Relaxed structures: SrPbRu2O6

The Sr and Pb atoms of SrPbRu2O6 were arranged in different patterns on the sites that they share. All patterns used one cell of 20 atoms with 4 of these sites, and the atoms and the lattice relaxed.

SrPbRu2O6 (Pmma), Pmma order with 33% unlike pairs, spin-polarized, relaxed in PBE:
{"group": "Pmma", "cell": {"a": 5.588, "b": 7.904, "c": 5.677}, "sites": [["O", "2e", 0.25, 0, 0.818], ["O", "2f", 0.25, 0.5, 0.6825], ["O", "4g", 0, 0.2853, 0], ["O", "4h", 0, 0.2082, 0.5], ["Pb", "2f", 0.25, 0.5, 0.2379], ["Ru", "4k", 0.25, 0.2481, 0.7462], ["Sr", "2e", 0.25, 0, 0.2528]]}
